Relaxed structures: TaNb3

One point defect at a time was put into TaNb3: Ta vacancy; H interstitial. The perfect cell has 32 atoms. Its lattice was held, and the atoms relaxed.

A neutral Ta vacancy in TaNb3 (Fm-3m), 32-atom cell, relaxed in PBE (VASP):
{"group": "Fm-3m", "cell": {"a": 13.248}, "sites": [["Nb", "8c", 0.25, 0.25, 0.25], ["Nb", "24e", 0, 0, 0.2578], ["Nb", "32f", 0.1185, 0.1185, 0.1185], ["Nb", "32f", 0.1278, 0.1278, 0.3722], ["Ta", "4b", 0, 0, 0.5], ["Ta", "24d", 0, 0.25, 0.25]]}

A neutral H interstitial in TaNb3 (Fm-3m), 32-atom cell, relaxed in PBE (VASP):
33
Lattice="-6.624 0 -6.624 0 6.624 6.624 6.624 6.624 0" pbc="T T T"
Nb -1.662 4.949 -4.966
Nb -4.93 1.659 -4.909
Nb -3.307 3.312 -3.295
Nb 0.006 6.628 -3.306
Ta 3.319 6.62 -3.296
Ta 0.004 9.934 -3.305
Nb -1.668 1.656 -1.661
Nb -4.974 4.962 -1.652
Nb -1.663 4.983 -1.659
Nb 1.653 4.976 -1.655
Nb -1.648 8.28 -1.658
Nb 1.656 8.279 -1.649
H 0.827 1.656 0
Nb -0.044 3.381 0
Nb -3.296 6.617 0
Ta 0 6.629 0
Nb 3.307 6.623 0
Ta -3.302 9.939 0
Nb 0 9.929 0
Ta 3.305 9.937 0
Ta -0.036 13.189 0
Nb 1.656 8.279 1.649
Nb -1.663 4.983 1.659
Nb 1.653 4.976 1.655
Nb -1.648 8.28 1.658
Nb 4.956 8.28 1.661
Nb 1.65 11.586 1.652
Nb 0.006 6.628 3.306
Ta 3.319 6.62 3.296
Ta 0.004 9.934 3.305
Nb 3.317 9.936 3.295
Nb 1.694 8.283 4.909
Nb 4.962 11.573 4.966
